Relaxed structures: Si2CO6

One point defect at a time was put into Si2CO6: Si-on-C antisite; Si interstitial; H interstitial. The perfect cell has 36 atoms. Its lattice was held, and the atoms relaxed.

A neutral Si-on-C antisite in Si2CO6 (C2), 36-atom cell, relaxed in PBE (VASP):
36
Lattice="0.0454 4.8806 5.1415 0.0454 -4.8806 5.1415 7.6716 0 0.0709" pbc="T T T"
O 3.474 0.817 1.343
O 5.13 -1.018 2.232
O 1.084 1.472 2.212
Si 3.859 -0.109 2.606
C 0.023 2.295 2.571
O 2.587 -1.018 2.981
O 6.633 1.472 3
O 0.205 -1.754 3.701
O 0.381 3.103 3.655
O 4.243 0.817 3.87
Si 5.648 -3.592 4.237
Si 1.806 3.698 4.238
Si 1.618 -1.131 4.269
Si 5.708 1.31 4.355
O 1.443 -4.672 4.981
O 5.313 -2.216 5.035
O 1.412 0.274 5.05
O 5.461 2.726 5.054
O 6.35 -4.607 5.304
O 2.301 -2.155 5.3
O 2.449 2.664 5.319
O 6.32 0.209 5.373
Si 2.055 -3.571 5.999
Si 5.957 -1.182 6.116
Si 2.114 1.289 6.117
Si 6.144 3.749 6.085
O 7.382 -1.777 6.699
O 3.552 0.682 6.661
O 7.558 3.126 6.653
O 4.971 -0.951 7.405
O 1.175 1.504 7.463
C 3.904 -0.126 7.748
C 0.068 2.317 7.712
O 6.633 1.504 8.032
O 2.837 -0.951 8.09
O 4.256 0.682 8.834

A neutral Si interstitial in Si2CO6 (C2), 36-atom cell, relaxed in PBE (VASP):
37
Lattice="0.0454 4.8806 5.1415 0.0454 -4.8806 5.1415 7.6716 0 0.0709" pbc="T T T"
O 6.663 0.207 0.459
O 3.521 0.959 1.619
O 0.926 1.526 2.079
O 4.939 -0.744 2.277
C 3.846 0.074 2.627
C 7.642 2.407 2.687
O 2.738 -0.742 2.869
O 6.502 1.646 2.946
O 0.405 -1.872 3.53
O 4.172 0.788 3.766
O 0.374 2.965 3.824
Si 1.75 -1.152 4.106
Si 5.589 1.432 4.305
Si 1.84 3.584 4.255
Si 5.992 -3.619 4.608
O 1.146 0.213 4.757
O 2.383 -2.247 5.143
O 5.759 -2.115 5.096
O 5.267 2.831 5.065
O 2.428 2.521 5.329
O 6.195 0.422 5.428
Si 1.937 1.085 5.877
Si 2.114 -3.561 6.07
O 3.175 0.03 6.147
Si 6.028 -0.987 6.208
Si 5.998 3.745 6.197
O 7.3 2.849 6.667
O 7.444 -1.434 6.93
O 4.849 -0.985 7.328
O 1.125 1.289 7.299
C 3.596 -0.36 7.439
C 7.737 2.133 7.756
O 2.719 -1.297 7.992
Si 3.803 1.35 8.238
O 6.734 1.301 8.247
O 4.571 0.635 9.531
O 1.773 0.147 10.128

A neutral H interstitial in Si2CO6 (C2), 36-atom cell, spin-polarized, relaxed in PBE (VASP):
37
Lattice="0.0454 4.8806 5.1415 0.0454 -4.8806 5.1415 7.6716 0 0.0709" pbc="T T T"
O 3.423 0.956 1.635
O 0.944 1.506 2.06
H 4.208 -1.373 2.342
O 5.168 -1.203 2.332
C 3.195 0.594 2.931
O 6.536 1.597 2.882
O 2.656 -0.696 3.004
O 0.408 3.072 3.646
O 0.233 -1.641 3.656
O 4.169 0.791 3.81
Si 5.639 1.328 4.224
Si 1.834 3.678 4.213
Si 5.708 -3.65 4.289
Si 1.648 -1.064 4.265
O 1.549 -4.698 4.995
O 5.396 2.708 5.005
O 5.361 -2.281 5.083
O 2.378 -2.19 5.159
O 6.248 0.222 5.239
O 1.396 0.255 5.169
O 2.479 2.648 5.296
O 6.344 -4.687 5.37
Si 2.064 -3.534 5.981
Si 5.953 -1.136 6.063
Si 6.079 3.654 6.118
Si 2.143 1.314 6.153
O 7.526 3.019 6.624
O 7.403 -1.591 6.704
O 3.595 0.751 6.696
O 4.983 -0.916 7.366
O 1.295 1.609 7.539
C 7.694 -2.504 7.715
C 3.936 -0.106 7.75
C 0.112 2.329 7.737
O 2.85 -0.937 8.057
O 6.772 1.429 8.143
O 4.301 0.653 8.869
